Relaxed structures: GeSi2C2Sn

In GeSi2C2Sn, every Ge atom was replaced by Ti, V or Pb. Each began in the structure of GeSi2C2Sn, and the atoms and the lattice relaxed within its symmetry.

GeSi2C2Sn (P3m1), unstable to distortion according to a learned potential, relaxed in rev-vdW-DF2 (VASP):
{"group": "P3m1", "cell": {"a": 3.098, "c": 21.912}, "sites": [["C", "1a", 0, 0, 0.5465], ["C", "1b", "1/3", "2/3", 0.1601], ["C", "1b", "1/3", "2/3", 0.6617], ["C", "1c", "2/3", "1/3", 0.7756], ["Ge", "1a", 0, 0, 0.0199], ["Ge", "1c", "2/3", "1/3", 0.4041], ["Si", "1a", 0, 0, 0.1356], ["Si", "1a", 0, 0, 0.6336], ["Si", "1b", "1/3", "2/3", 0.749], ["Si", "1c", "2/3", "1/3", 0.5181], ["Sn", "1b", "1/3", "2/3", 0.2668], ["Sn", "1c", "2/3", "1/3", 0.879]]}

TiSi2C2Sn (P3m1), spin-polarized, unstable to distortion according to a learned potential, relaxed in rev-vdW-DF2 (VASP):
{"group": "P3m1", "cell": {"a": 3.102, "c": 20.671}, "sites": [["C", "1a", 0, 0, 0.5446], ["C", "1b", "1/3", "2/3", 0.1631], ["C", "1b", "1/3", "2/3", 0.6666], ["C", "1c", "2/3", "1/3", 0.7872], ["Si", "1a", 0, 0, 0.1323], ["Si", "1a", 0, 0, 0.6355], ["Si", "1b", "1/3", "2/3", 0.7577], ["Si", "1c", "2/3", "1/3", 0.5122], ["Sn", "1b", "1/3", "2/3", 0.2709], ["Sn", "1c", "2/3", "1/3", 0.894], ["Ti", "1a", 0, 0, 0.0036], ["Ti", "1c", "2/3", "1/3", 0.3823]]}

VSi2C2Sn (P3m1), spin-polarized, unstable to distortion according to a learned potential, relaxed in rev-vdW-DF2 (VASP):
{"group": "P3m1", "cell": {"a": 3.085, "c": 20.224}, "sites": [["C", "1a", 0, 0, 0.5413], ["C", "1b", "1/3", "2/3", 0.1625], ["C", "1b", "1/3", "2/3", 0.6662], ["C", "1c", "2/3", "1/3", 0.7896], ["Si", "1a", 0, 0, 0.1308], ["Si", "1a", 0, 0, 0.6341], ["Si", "1b", "1/3", "2/3", 0.7593], ["Si", "1c", "2/3", "1/3", 0.508], ["Sn", "1b", "1/3", "2/3", 0.2725], ["Sn", "1c", "2/3", "1/3", 0.8987], ["V", "1a", 0, 0, 0.0053], ["V", "1c", "2/3", "1/3", 0.3817]]}

PbSi2C2Sn (P3m1), unstable to distortion according to a learned potential, relaxed in rev-vdW-DF2 (VASP):
{"group": "P3m1", "cell": {"a": 3.16, "c": 23.148}, "sites": [["C", "1a", 0, 0, 0.5545], ["C", "1b", "1/3", "2/3", 0.1603], ["C", "1b", "1/3", "2/3", 0.6631], ["C", "1c", "2/3", "1/3", 0.7705], ["Pb", "1a", 0, 0, 0.0149], ["Pb", "1c", "2/3", "1/3", 0.4074], ["Si", "1a", 0, 0, 0.1384], ["Si", "1a", 0, 0, 0.6371], ["Si", "1b", "1/3", "2/3", 0.7459], ["Si", "1c", "2/3", "1/3", 0.5285], ["Sn", "1b", "1/3", "2/3", 0.2611], ["Sn", "1c", "2/3", "1/3", 0.8683]]}
